Crystal record: Y2OSeF2 (R-3m)

This crystal was derived from La2OSeF2 (R-3m) by replacing La by Y.

Method
HSE06: hybrid DFT (our DFT code), gave the structure
G0W0@r2SCAN: many-body GW (VASP), at the HSE06 geometry
r2SCAN: meta-GGA DFT (our DFT code), relaxed for itself

Computing times, on virtual CPUs of a shared AMD EPYC server
Method | k-points | One run
HSE06 (our DFT code) | 4×4×4 | 54 s on 2 CPUs
r2SCAN (our DFT code) | 7×7×7 | 52 s on 1 CPU
MS1 (VASP) | 7×7×7 | not given
r2SCAN+rVV10 (our DFT code) | 7×7×7 | 37 s on 1 CPU
G0W0@r2SCAN (VASP) | 4×4×4 | not given
evGW@r2SCAN (VASP) | 3×3×3 | not given
One run is the wall time to compute the 12-atom cell from scratch, at fixed geometry with those k-points, plus any analysis of its bands, orbitals and charges, which differs between methods. Semilocal runs correct the energies, forces and stresses of HSE06 (our DFT code) for a coarse k-mesh, and a single run's time leaves them out.

The G0W0@r2SCAN k-mesh misses a band edge, which was reached by a step of 0.37 eV along the r2SCAN bands. The HSE06 k-mesh is coarse, which can put its gap about 0.05 eV off.

Structure
data_Y2OSeF2
_symmetry_space_group_name_H-M 'R-3m'
_symmetry_Int_Tables_number 166
_cell_length_a 3.9
_cell_length_b 3.9
_cell_length_c 42.512
_cell_angle_alpha 90
_cell_angle_beta 90
_cell_angle_gamma 120
loop_
_atom_site_label
_atom_site_fract_x
_atom_site_fract_y
_atom_site_fract_z
O1 0 0 0.1865
F1 0 0 0.0366
F2 0 0 0.3474
Se1 0 0 0.4211
Y1 0 0 0.134
Y2 0 0 0.2936

Properties
Band gap (eV): HSE06 gives 3.64, G0W0@r2SCAN gives 4.35, r2SCAN gives 3.03
Formation energy (eV/atom): HSE06 gives −3.581, r2SCAN gives −3.719
Volume per atom (Å³): HSE06 gives 15.55, r2SCAN gives 15.59
Harmonic-mean electron mass (m_e): r2SCAN gives 1.074
Harmonic-mean hole mass (m_e): r2SCAN gives 0.71

In HSE06 the gap is indirect. evGW@r2SCAN tends to overestimate gaps. The self-consistent evGW@r2SCAN in the program VASP gives a band gap of 4.79 eV.

Stability
At 0 K, HSE06 finds no imaginary vibration at the zone centre.